Relaxed structures: InGa2Sb3

Biaxial strain was applied to InGa2Sb3 in the (001) plane. Positive strain is tensile. The atoms and the rest of the lattice relaxed, so that the only stress is the imposed one.

InGa2Sb3 (Imm2), -2% biaxial strain in the (001) plane, relaxed in PBEsol (VASP):
{"group": "Imm2", "cell": {"a": 4.328, "b": 12.986, "c": 6.371}, "sites": [["Ga", "4d", 0, 0.1689, 0.0001], ["In", "2b", 0, 0.5, 0.9989], ["Sb", "2a", 0, 0, 0.7731], ["Sb", "4d", 0, 0.326, 0.7389]]}

InGa2Sb3 (Imm2), -1% biaxial strain in the (001) plane, relaxed in PBEsol (VASP):
{"group": "Imm2", "cell": {"a": 4.372, "b": 13.119, "c": 6.311}, "sites": [["Ga", "4d", 0, 0.1688, 0.9999], ["In", "2b", 0, 0.5, 0.0011], ["Sb", "2a", 0, 0, 0.227], ["Sb", "4d", 0, 0.3261, 0.2611]]}

InGa2Sb3 (Imm2), +1% biaxial strain in the (001) plane, relaxed in PBEsol (VASP):
{"group": "Imm2", "cell": {"a": 4.461, "b": 13.384, "c": 6.186}, "sites": [["Ga", "4d", 0, 0.1685, 0.9999], ["In", "2b", 0, 0.5, 0.0009], ["Sb", "2a", 0, 0, 0.2272], ["Sb", "4d", 0, 0.3262, 0.2611]]}

InGa2Sb3 (Imm2), +2% biaxial strain in the (001) plane, relaxed in PBEsol (VASP):
{"group": "Imm2", "cell": {"a": 4.505, "b": 13.516, "c": 6.124}, "sites": [["Ga", "4d", 0, 0.1684, 0.9999], ["In", "2b", 0, 0.5, 0.0008], ["Sb", "2a", 0, 0, 0.2272], ["Sb", "4d", 0, 0.3263, 0.261]]}

InGa2Sb3 (Imm2), +2% biaxial strain in the (001) plane, other dimensions held, relaxed in PBEsol (VASP):
{"group": "Imm2", "cell": {"a": 4.505, "b": 13.516, "c": 6.251}, "sites": [["Ga", "4d", 0, 0.1686, 0.9999], ["In", "2b", 0, 0.5, 0.9996], ["Sb", "2a", 0, 0, 0.7725], ["Sb", "4d", 0, 0.3264, 0.7391]]}
